Relaxed structures: MgYSc

Films of MgYSc were cut with (001) or (100) faces. Each has the bulk's composition, and bare surfaces. The in-plane lattice was held at the bulk's, and all atoms relaxed.

MgYSc (P4/nmm), relaxed in r2SCAN (VASP):
{"group": "P4/nmm", "origin": 2, "cell": {"a": 3.394, "c": 13.978}, "sites": [["Mg", "2c", 0.25, 0.25, 0.0706], ["Sc", "2c", 0.25, 0.25, 0.4201], ["Y", "2c", 0.25, 0.25, 0.7576]]}

MgYSc (P4/nmm), relaxed in PBEsol (VASP):
{"group": "P4/nmm", "origin": 2, "cell": {"a": 3.341, "c": 13.786}, "sites": [["Mg", "2c", 0.25, 0.25, 0.0739], ["Sc", "2c", 0.25, 0.25, 0.421], ["Y", "2c", 0.25, 0.25, 0.7523]]}

The (001) surface of MgYSc (P4/nmm), 13.8 Å film, relaxed in r2SCAN (VASP):
6
Lattice="3.394 0 0 0 3.394 0 0 0 24.6075" pbc="T T F"
Sc 1.697 0 6.582
Y 0 1.697 8.896
Mg 1.697 0 11.311
Mg 0 1.697 13.296
Y 1.697 0 15.711
Sc 0 1.697 18.025

The (001) surface of MgYSc (P4/nmm), 13.8 Å film, relaxed in PBEsol (VASP):
6
Lattice="3.3409 0 0 0 3.3409 0 0 0 24.6075" pbc="T T F"
Sc 1.67 0 6.607
Y 0 1.67 8.86
Mg 1.67 0 11.267
Mg 0 1.67 13.341
Y 1.67 0 15.748
Sc 0 1.67 18

The (100) surface of MgYSc (P4/nmm), 8.4 Å film, relaxed in r2SCAN (VASP):
15
Lattice="3.394 0 0 0 13.9764 0 0 0 19.6819" pbc="T T F"
Y 1.697 3.75 6.392
Mg 1.697 12.994 6.533
Sc 1.697 7.703 6.637
Mg 0 1.154 7.963
Y 0 10.507 8.085
Sc 0 5.803 8.306
Y 1.697 3.335 9.841
Sc 1.697 8.14 9.841
Mg 1.697 13.059 9.841
Sc 0 5.803 11.376
Y 0 10.507 11.597
Mg 0 1.154 11.719
Sc 1.697 7.703 13.044
Mg 1.697 12.994 13.149
Y 1.697 3.75 13.29

The (100) surface of MgYSc (P4/nmm), 8.4 Å film, relaxed in PBEsol (VASP):
15
Lattice="3.3409 0 0 0 13.786 0 0 0 19.6819" pbc="T T F"
Y 1.67 3.79 6.432
Mg 1.67 12.714 6.571
Sc 1.67 7.645 6.668
Mg 0 1.176 7.968
Y 0 10.283 8.125
Sc 0 5.747 8.334
Y 1.67 3.354 9.841
Sc 1.67 8.011 9.841
Mg 1.67 12.807 9.841
Sc 0 5.747 11.348
Y 0 10.283 11.557
Mg 0 1.176 11.714
Sc 1.67 7.645 13.014
Mg 1.67 12.714 13.111
Y 1.67 3.79 13.25
